Computed properties of Al2Si2O7 (P21/m)

This crystal was modelled from Y2Si2O7 (P21/m) by replacing Y by Al.

How was it computed?
r2SCAN: meta-GGA DFT (VASP), gave the structure
HSE06: hybrid DFT (VASP), at the r2SCAN geometry
PBEsol: plane-wave DFT (VASP), relaxed for itself

Computing times, on virtual CPUs of a shared Intel Xeon server
Method | k-points | One run
r2SCAN (VASP) | 5×3×3 | not given
r2SCAN (GPAW) | 5×3×3 | 8.3 min on 6 CPUs
PBEsol (VASP) | 5×3×3 | not given
mBJ (VASP) | 5×3×3 | not given
DD-r2SCANH (VASP) | 3×2×2 | not given
HSE06 (VASP) | 3×2×2 | not given
HSE06+BSE (VASP) | 4×3×3 | not given
One run is the wall time to compute the 22-atom cell from scratch, at fixed geometry with those k-points, plus any analysis of its bands, orbitals and charges, which differs between methods. One run of DD-r2SCANH (VASP) leaves out the run for its permittivity. The time of a method with +BSE in its name includes its semilocal bands and screening, but not the run whose gap it borrows.

What does the calculation predict?
Property | r2SCAN | HSE06 | PBEsol
Band gap (eV) | 5.25 | 6.37 | 4.34
Formation energy (eV/atom) | −3.052 | n/a | −2.863
Volume per atom (Å³) | 10.22 | n/a | 10.27
Harmonic-mean electron mass (m_e) | 0.440 | n/a | 0.422
Harmonic-mean hole mass (m_e) | 1.95 | n/a | 1.89

In r2SCAN the gap is nearly direct; the valence edge is mainly O p; the conduction edge is mainly O s and Al s. The hybrid DD-r2SCANH in the program VASP disagrees on the band gap, giving 8.31 eV. Excitons were added by the Bethe-Salpeter equation (HSE06+BSE, in VASP), on r2SCAN bands moved rigidly to the gap of HSE06. The equation's k-mesh and limited bands can put its refractive index 5% off, or 10% near the absorption edge. HSE06's gap is often 1 to 3 eV too narrow in a wide-gap crystal, and about 1 eV in a thin film, which puts the excitons too low by as much, and an index up to 15% too high. In HSE06+BSE, the mean refractive index at 589 nm is 1.73.

What is known of its stability?
At 0 K, the machine-learned potential SevenNet-0 finds no imaginary vibration in a supercell of 44 atoms.

Where are the atoms?
data_Al2Si2O7
_symmetry_space_group_name_H-M 'P21/m'
_symmetry_Int_Tables_number 11
_cell_length_a 4.645
_cell_length_b 6.954
_cell_length_c 7.283
_cell_angle_alpha 90
_cell_angle_beta 107.09
_cell_angle_gamma 90
loop_
_atom_site_label
_atom_site_fract_x
_atom_site_fract_y
_atom_site_fract_z
O1 0.7963 0.25 0.1686
O2 0.1906 0.75 0.2619
O3 0.3893 0.25 0.3939
O4 0.245 0.0728 0.0703
O5 0.2775 0.0622 0.6744
Si1 0.4418 0.25 0.6262
Si2 0.4566 0.25 0.1882
Al1 0.0462 0.0142 0.8207